Relaxed structures: InSe

In InSe, one In atom in 16 was replaced by Al, Cd or Sb. All runs used one cell of 32 atoms, in which the atoms and the lattice relaxed.

Al substituting for In in InSe (Fm-3m), 1 in 16, relaxed in PBE (Quantum ESPRESSO):
{"group": "Im-3m", "cell": {"a": 11.812}, "sites": [["Al", "2a", 0, 0, 0], ["In", "6b", 0, 0, 0.5], ["In", "24h", 0, 0.2491, 0.2491], ["Se", "8c", 0.25, 0.25, 0.25], ["Se", "12d", 0, 0.25, 0.5], ["Se", "12e", 0, 0, 0.2267]]}

Cd substituting for In in InSe (Fm-3m), 1 in 16, relaxed in PBE (Quantum ESPRESSO):
{"group": "Im-3m", "cell": {"a": 11.812}, "sites": [["Cd", "2a", 0, 0, 0], ["In", "6b", 0, 0, 0.5], ["In", "24h", 0, 0.2492, 0.2492], ["Se", "8c", 0.25, 0.25, 0.25], ["Se", "12d", 0, 0.25, 0.5], ["Se", "12e", 0, 0, 0.2453]]}

Sb substituting for In in InSe (Fm-3m), 1 in 16, relaxed in PBE (Quantum ESPRESSO):
{"group": "Im-3m", "cell": {"a": 11.871}, "sites": [["In", "6b", 0, 0, 0.5], ["In", "24h", 0, 0.2509, 0.2509], ["Sb", "2a", 0, 0, 0], ["Se", "8c", 0.25, 0.25, 0.25], ["Se", "12d", 0, 0.25, 0.5], ["Se", "12e", 0, 0, 0.2476]]}
